Relaxed structures: Ge3Si

Films of Ge3Si with (10-10) faces were cut to different thicknesses. Hydrogen caps every broken bond. The in-plane lattice was held at the bulk's, and all atoms relaxed.

The (10-10) surface of Ge3Si (P63mc), 3.4 Å film, hydrogen-capped, relaxed in LDA (GPAW):
16
Lattice="3.9299 0 0 0 12.8827 0 0 0 18.2227" pbc="T T F"
H 0 7.942 6.529
H 0 11.384 6.539
H 1.965 4.721 7.678
H 1.965 1.695 7.758
Ge 0 8.44 8.001
Ge 0 10.863 8.004
Si 1.965 7.629 9.049
Ge 1.965 5.27 9.133
Ge 1.965 11.711 9.09
Si 1.965 1.188 9.173
Ge 0 1.999 10.222
Ge 0 4.422 10.219
H 1.965 8.137 10.464
H 1.965 11.162 10.545
H 0 1.5 11.694
H 0 4.942 11.684

The (10-10) surface of Ge3Si (P63mc), 6.8 Å film, hydrogen-capped, relaxed in LDA (GPAW):
24
Lattice="3.9299 0 0 0 12.8827 0 0 0 21.6273" pbc="T T F"
H 0 11.346 6.519
H 0 7.918 6.576
H 1.965 4.732 7.665
H 1.965 1.74 7.758
Ge 0 8.434 8.046
Ge 0 10.865 8.001
Ge 1.965 5.261 9.133
Si 1.965 7.634 9.123
Ge 1.965 11.718 9.105
Si 1.965 1.206 9.167
Ge 0 1.982 10.265
Ge 0 4.429 10.258
Ge 1.965 8.424 11.362
Ge 1.965 10.87 11.369
Si 0 1.193 12.504
Ge 0 5.277 12.522
Si 0 7.648 12.461
Ge 0 11.703 12.495
Ge 1.965 1.993 13.581
Ge 1.965 4.424 13.626
H 0 8.182 13.87
H 0 11.173 13.962
H 1.965 1.477 15.052
H 1.965 4.905 15.108

The (10-10) surface of Ge3Si (P63mc), 10.2 Å film, hydrogen-capped, relaxed in LDA (GPAW):
32
Lattice="3.9299 0 0 0 12.8827 0 0 0 25.032" pbc="T T F"
H 0 11.333 6.509
H 0 7.898 6.6
H 1.965 4.764 7.648
H 1.965 1.745 7.77
Ge 0 10.861 7.995
Ge 0 8.433 8.065
Ge 1.965 5.267 9.125
Si 1.965 7.639 9.147
Ge 1.965 11.714 9.098
Si 1.965 1.201 9.176
Ge 0 4.423 10.241
Ge 0 1.98 10.273
Ge 1.965 8.424 11.394
Ge 1.965 10.879 11.373
Si 0 1.205 12.521
Ge 0 5.266 12.51
Si 0 7.646 12.511
Ge 0 11.708 12.522
Ge 1.965 1.983 13.638
Ge 1.965 4.438 13.659
Ge 0 8.421 14.759
Ge 0 10.865 14.791
Si 1.965 1.197 15.885
Ge 1.965 5.273 15.934
Si 1.965 7.642 15.856
Ge 1.965 11.708 15.907
Ge 0 1.992 16.967
Ge 0 4.42 17.037
H 1.965 8.186 17.262
H 1.965 11.205 17.384
H 0 1.457 18.432
H 0 4.892 18.523

The (10-10) surface of Ge3Si (P63mc), 13.6 Å film, hydrogen-capped, relaxed in LDA (GPAW):
40
Lattice="3.9299 0 0 0 12.8827 0 0 0 28.4367" pbc="T T F"
H 0 11.325 6.503
H 0 7.89 6.614
H 1.965 4.774 7.64
H 1.965 1.756 7.785
Ge 0 10.861 7.991
Ge 0 8.433 8.075
Ge 1.965 5.267 9.121
Ge 1.965 11.715 9.093
Si 1.965 1.201 9.187
Si 1.965 7.638 9.158
Ge 0 4.424 10.237
Ge 0 1.98 10.286
Ge 1.965 8.424 11.407
Ge 1.965 10.877 11.367
Si 0 1.2 12.533
Ge 0 5.269 12.505
Si 0 7.649 12.528
Ge 0 11.705 12.514
Ge 1.965 4.431 13.646
Ge 1.965 1.979 13.651
Ge 0 8.42 14.786
Ge 0 10.873 14.791
Si 1.965 1.207 15.909
Ge 1.965 5.263 15.922
Si 1.965 7.642 15.903
Ge 1.965 11.71 15.931
Ge 0 1.982 17.03
Ge 0 4.435 17.07
Ge 1.965 8.421 18.151
Ge 1.965 10.865 18.2
Si 0 7.643 19.25
Si 0 1.197 19.278
Ge 0 5.274 19.343
Ge 0 11.708 19.316
Ge 1.965 1.992 20.361
Ge 1.965 4.42 20.446
H 0 8.197 20.652
H 0 11.216 20.797
H 1.965 1.449 21.823
H 1.965 4.884 21.934
